Relaxed structures: Mg

One point defect at a time was put into pure Mg: C interstitial; O interstitial. The perfect cell has 27 atoms. Its lattice was held, and the atoms relaxed.

A neutral C interstitial in Mg (Fm-3m), 27-atom cell, relaxed in PBEsol (VASP):
{"group": "Fm-3m", "cell": {"a": 13.472}, "sites": [["C", "4b", 0, 0, 0.5], ["Mg", "4a", 0, 0, 0], ["Mg", "24e", 0, 0, 0.3356], ["Mg", "32f", 0.1684, 0.1684, 0.3316], ["Mg", "48h", 0, 0.1667, 0.1667]]}

A neutral O interstitial in Mg (Fm-3m), 27-atom cell, relaxed in PBEsol (VASP):
{"group": "Fm-3m", "cell": {"a": 13.472}, "sites": [["Mg", "4a", 0, 0, 0], ["Mg", "24e", 0, 0, 0.3376], ["Mg", "32f", 0.1676, 0.1676, 0.3324], ["Mg", "48h", 0, 0.167, 0.167], ["O", "4b", 0, 0, 0.5]]}
